Relaxed structures: B6P

Hydrostatic pressure was applied to B6P. The atoms and the lattice relaxed at each pressure.

B6P (R-3m), relaxed in PBE (Quantum ESPRESSO):
{"group": "R-3m", "cell": {"a": 5.991, "c": 11.846}, "sites": [["B", "18h", 0.0227, 0.5114, 0.6951], ["B", "18h", 0.1045, 0.2091, 0.8826], ["P", "6c", 0, 0, 0.405]]}

B6P (R-3m), relaxed in AM05 (VASP):
{"group": "R-3m", "cell": {"a": 5.971, "c": 11.796}, "sites": [["B", "18h", 0.0223, 0.5112, 0.6951], ["B", "18h", 0.1043, 0.2086, 0.8825], ["P", "6c", 0, 0, 0.4053]]}

B6P (R-3m), at 1.5 GPa, relaxed in PBE (Quantum ESPRESSO):
{"group": "R-3m", "cell": {"a": 5.977, "c": 11.812}, "sites": [["B", "18h", 0.0226, 0.5113, 0.6951], ["B", "18h", 0.1045, 0.209, 0.8825], ["P", "6c", 0, 0, 0.405]]}

B6P (R-3m), at 1.5 GPa, relaxed in AM05 (VASP):
{"group": "R-3m", "cell": {"a": 5.957, "c": 11.763}, "sites": [["B", "18h", 0.0222, 0.5111, 0.6951], ["B", "18h", 0.1043, 0.2085, 0.8824], ["P", "6c", 0, 0, 0.4053]]}

B6P (R-3m), at 1.5 GPa, relaxed in r2SCAN (VASP):
{"group": "R-3m", "cell": {"a": 5.965, "c": 11.796}, "sites": [["B", "18h", 0.022, 0.511, 0.6951], ["B", "18h", 0.1046, 0.2092, 0.8825], ["P", "6c", 0, 0, 0.4053]]}

B6P (R-3m), at 3 GPa, relaxed in PBE (Quantum ESPRESSO):
{"group": "R-3m", "cell": {"a": 5.964, "c": 11.779}, "sites": [["B", "18h", 0.0225, 0.5112, 0.6951], ["B", "18h", 0.1044, 0.2089, 0.8824], ["P", "6c", 0, 0, 0.405]]}

B6P (R-3m), at 3 GPa, relaxed in AM05 (VASP):
{"group": "R-3m", "cell": {"a": 5.945, "c": 11.73}, "sites": [["B", "18h", 0.0221, 0.5111, 0.6951], ["B", "18h", 0.1042, 0.2084, 0.8822], ["P", "6c", 0, 0, 0.4052]]}

B6P (R-3m), at 3 GPa, relaxed in r2SCAN (VASP):
{"group": "R-3m", "cell": {"a": 5.952, "c": 11.765}, "sites": [["B", "18h", 0.0219, 0.5109, 0.6951], ["B", "18h", 0.1045, 0.2091, 0.8824], ["P", "6c", 0, 0, 0.4053]]}

B6P (R-3m), at 6 GPa, relaxed in PBE (Quantum ESPRESSO):
{"group": "R-3m", "cell": {"a": 5.938, "c": 11.715}, "sites": [["B", "18h", 0.0223, 0.5111, 0.6951], ["B", "18h", 0.1044, 0.2087, 0.8822], ["P", "6c", 0, 0, 0.4049]]}

B6P (R-3m), at 6 GPa, relaxed in AM05 (VASP):
{"group": "R-3m", "cell": {"a": 5.92, "c": 11.667}, "sites": [["B", "18h", 0.0219, 0.511, 0.695], ["B", "18h", 0.1041, 0.2083, 0.882], ["P", "6c", 0, 0, 0.4052]]}

B6P (R-3m), at 6 GPa, relaxed in r2SCAN (VASP):
{"group": "R-3m", "cell": {"a": 5.927, "c": 11.704}, "sites": [["B", "18h", 0.0217, 0.5108, 0.6951], ["B", "18h", 0.1045, 0.2089, 0.8822], ["P", "6c", 0, 0, 0.4053]]}

B6P (R-3m), at 6 GPa, relaxed in LDA (CP2K):
{"group": "R-3m", "cell": {"a": 5.876, "c": 11.57}, "sites": [["B", "18h", 0.0224, 0.5112, 0.695], ["B", "18h", 0.1041, 0.2082, 0.8822], ["P", "6c", 0, 0, 0.4048]]}
